Relaxed structures: Zr4Ru2N

One point defect at a time was put into Zr4Ru2N: Zr vacancy (6-fold site); Ru interstitial; O interstitial. The perfect cell has 28 atoms. Its lattice was held, and the atoms relaxed.

A neutral Zr vacancy (6-fold site) in Zr4Ru2N (Fd-3m), 28-atom cell, relaxed in r2SCAN (VASP):
{"group": "R-3m", "cell": {"a": 8.745, "c": 21.422}, "sites": [["N", "3a", 0, 0, 0], ["N", "9d", 0, 0.5, 0.5], ["Ru", "6c", 0, 0, 0.2874], ["Ru", "18h", 0.109, 0.2181, 0.5912], ["Zr", "9e", 0, 0.5, 0], ["Zr", "18h", 0.0822, 0.5411, 0.8536], ["Zr", "18h", 0.0884, 0.5442, 0.6023]]}

A neutral Zr vacancy (6-fold site) in Zr4Ru2N (Fd-3m), 28-atom cell, relaxed in PBEsol (Quantum ESPRESSO):
{"group": "R-3m", "cell": {"a": 8.666, "c": 21.228}, "sites": [["N", "3a", 0, 0, 0], ["N", "9d", 0, 0.5, 0.5], ["Ru", "6c", 0, 0, 0.2874], ["Ru", "18h", 0.109, 0.2179, 0.5908], ["Zr", "9e", 0, 0.5, 0], ["Zr", "18h", 0.0806, 0.5403, 0.8536], ["Zr", "18h", 0.0876, 0.5438, 0.6025]]}

A neutral Ru interstitial in Zr4Ru2N (Fd-3m), 28-atom cell, relaxed in r2SCAN (VASP):
29
Lattice="0 6.1839 6.1839 6.1839 0 6.1839 6.1839 6.1839 0" pbc="T T T"
Zr 3.073 3.102 0.778
N 1.511 1.516 1.436
N 4.659 4.664 1.436
Zr 6.165 6.194 2.191
Zr 3.039 0.778 2.998
Zr 0.674 3.107 2.953
Zr 5.397 3.136 2.998
Zr 3.068 5.501 2.953
Ru 3.004 3.171 4.046
N 1.479 4.696 4.501
N 4.586 1.589 4.612
Zr 7.7 4.659 4.581
Zr 4.669 7.69 4.651
Ru 5.075 5.081 5.085
Ru 7.278 7.284 5.085
Zr 6.228 2.285 6.078
Zr 10.074 6.131 6.078
Zr 2.279 6.156 6.085
Zr 6.203 10.08 6.085
Zr 9.405 9.138 6.315
Ru 7.288 5.071 7.14
Ru 5.042 7.317 7.239
Zr 4.735 4.79 7.739
Zr 7.569 7.623 7.739
Ru 8.184 10.358 8.266
Ru 10.349 8.194 8.391
Zr 6.154 6.205 10.076
Ru 8.214 8.213 10.337
Ru 10.33 10.328 10.337

A neutral Ru interstitial in Zr4Ru2N (Fd-3m), 28-atom cell, relaxed in PBEsol (Quantum ESPRESSO):
29
Lattice="0 6.1279 6.1279 6.1279 0 6.1279 6.1279 6.1279 0" pbc="T T T"
Zr 3.045 3.074 0.769
N 1.502 1.5 1.418
N 4.619 4.618 1.418
Zr 6.109 6.138 2.169
Zr 0.656 3.082 2.915
Zr 3.037 5.463 2.915
Zr 3.007 0.775 2.973
Zr 5.344 3.113 2.973
Ru 2.956 3.163 4.035
N 1.46 4.659 4.422
Zr 7.622 4.625 4.536
N 4.526 1.593 4.558
Zr 4.643 7.604 4.632
Ru 5.021 5.02 5.051
Ru 7.227 7.226 5.051
Zr 6.176 2.264 6.018
Zr 2.263 6.085 6.025
Zr 9.983 6.071 6.018
Zr 6.162 9.984 6.025
Zr 9.354 9.021 6.28
Ru 7.223 5.024 7.06
Ru 4.988 7.259 7.193
Zr 4.684 4.748 7.67
Zr 7.499 7.563 7.67
Ru 8.103 10.272 8.191
Ru 10.268 8.107 8.342
Zr 6.094 6.153 9.977
Ru 8.152 8.144 10.236
Ru 10.231 10.223 10.236

A neutral O interstitial in Zr4Ru2N (Fd-3m), 28-atom cell, relaxed in r2SCAN (VASP):
{"group": "F-43m", "cell": {"a": 12.368}, "sites": [["N", "16e", 0.1229, 0.1229, 0.8771], ["O", "4d", 0.25, 0.25, 0.75], ["Ru", "16e", 0.087, 0.087, 0.587], ["Ru", "16e", 0.1636, 0.1636, 0.1636], ["Zr", "16e", 0.1246, 0.1246, 0.3754], ["Zr", "24f", 0, 0, 0.1843], ["Zr", "24g", 0.0654, 0.25, 0.75]]}

A neutral O interstitial in Zr4Ru2N (Fd-3m), 28-atom cell, relaxed in PBEsol (Quantum ESPRESSO):
{"group": "F-43m", "cell": {"a": 12.256}, "sites": [["N", "16e", 0.1227, 0.1227, 0.8773], ["O", "4d", 0.25, 0.25, 0.75], ["Ru", "16e", 0.0871, 0.0871, 0.5871], ["Ru", "16e", 0.1638, 0.1638, 0.1638], ["Zr", "16e", 0.1245, 0.1245, 0.3755], ["Zr", "24f", 0, 0, 0.1843], ["Zr", "24g", 0.0656, 0.25, 0.75]]}
